Crystal record: La6Al3ZnCd2 (Cmmm)

This crystal was modelled from La2InGa (P4/mmm) by replacing Ga by Cd, then replacing In by Al, then replacing 33.3% of the Cd by Zn in an ordered pattern.

Structure relaxed by r2SCAN in our DFT code. Relaxed separately: the hybrid HSE06 (our DFT code) and PBEsol (our DFT code).

Computing times, on virtual CPUs of a shared AMD EPYC server
Method | k-points | One run
r2SCAN (our DFT code) | 7×4×7 | 2.8 min on 1 CPU
PBEsol (our DFT code) | 7×4×7 | 1.8 min on 1 CPU
r2SCAN+D4+SOC (our DFT code) | 7×4×7 | 3.4 min on 4 CPUs
HSE06 (our DFT code) | 7×4×7 | 2.7 min on 12 CPUs
One run is the wall time to compute the 12-atom cell from scratch, at fixed geometry with those k-points, plus any analysis of its bands, orbitals and charges, which differs between methods.

HSE06 tends to make a metal's bands too wide and its moments too large, so a GGA is often nearer to measurement. The density of states is a broadened average over interpolated bands, and can be 20% or more from the value at the Fermi level itself.

data_La6Al3ZnCd2
_symmetry_space_group_name_H-M 'Cmmm'
_symmetry_Int_Tables_number 65
_cell_length_a 5.358
_cell_length_b 16.081
_cell_length_c 7.919
_cell_angle_alpha 90
_cell_angle_beta 90
_cell_angle_gamma 90
loop_
_atom_site_label
_atom_site_fract_x
_atom_site_fract_y
_atom_site_fract_z
Zn1 0 0.5 0.5
Cd1 0 0.1695 0.5
Al1 0 0.5 0
Al2 0 0.1682 0
La1 0 0 0.2425
La2 0 0.3368 0.2408

Formation energy (eV/atom): r2SCAN gives −0.376, HSE06 gives −0.409, PBEsol gives −0.317
Volume per atom (Å³): r2SCAN gives 28.43, HSE06 gives 28.59, PBEsol gives 26.95
Bulk modulus (GPa): HSE06 gives 48, PBEsol gives 51
Density of states within 0.4 eV of E_F (states/eV per atom): r2SCAN gives 0.73, HSE06 gives 0.59, PBEsol gives 0.81

It has no band gap in r2SCAN. It has none in HSE06 either. LDA in the program GPAW has no result, as it didn't converge within the allowed steps.

At 0 K, r2SCAN finds no imaginary vibration at the zone centre, though the machine-learned potential PET-MAD-S 1.6 finds a vibration that is very soft or unstable. Its r2SCAN energy of mixing from La2AlCd and La2AlZn in the P4/mmm structure is +6 meV/atom.